Crystal record: FeWSi2 (Amm2)

This crystal was derived from MnVC2 (Amm2; itself made from CrB by substitution) by replacing V by W, then replacing C by Si, then replacing Mn by Fe.

How was it computed?
GPAW relaxed the cell in PBEsol, with GPAW's PBE PAW data sets, plane waves to 550 eV, Gaussian smearing of 0.1 eV. That geometry also served for r2SCAN+rVV10 (VASP). A copy was also relaxed with the machine-learned potential MACE-MPA-0.

Computing times, on virtual CPUs of a shared server
Method | k-points | One run
PBEsol (GPAW) | 10×14×14 | 2.3 min on 6 CPUs
r2SCAN+rVV10 (VASP) | 10×14×14 | not given
MACE-MPA-0 | n/a | under 1 s on 1 CPU
One run is the wall time to compute the 4-atom cell from scratch, at fixed geometry with those k-points, plus any analysis of its bands, orbitals and charges, which differs between methods.

The density of states is a broadened average over interpolated bands, and can be 20% or more from the value at the Fermi level itself. Bulk FeWSi2 (FeWSi2) was computed with parallel spins. At its relaxed geometry under PBEsol, the lower of two antiparallel starts ends within 15 meV per magnetic atom, so the true order is left open.

Where are the atoms?
The crystal is orthorhombic (Amm2). Its primitive cell in extended XYZ format, in Å:
4
Lattice="3.8833 0 0 0 1.5544 4.3092 0 -1.5544 4.3092" pbc="T T T"
Si 1.942 0 3.553
Si 0 0 5.09
W 0 0 7.459
Fe 1.942 0 1.135

What is known of its stability?
At 0 K, MACE-MPA-0 finds it unstable, with imaginary vibration in a supercell of 64 atoms (down to 102i cm⁻¹).

What does the calculation predict?
Property | Method and value
Formation energy (eV/atom) | PBEsol gives −0.101, MACE-MPA-0 gives −0.066
Spin moment per atom (μB) | PBEsol gives 0.22, r2SCAN+rVV10 gives 0.34
Volume per atom (Å³) | PBEsol gives 13.01, MACE-MPA-0 gives 13.00
Bulk modulus (GPa) | MACE-MPA-0 gives 176
Density of states within 0.4 eV of E_F (states/eV per atom) | PBEsol gives 0.64, r2SCAN+rVV10 gives 0.46

It has no band gap in PBEsol, and the states at the Fermi level are mainly Fe d and W d.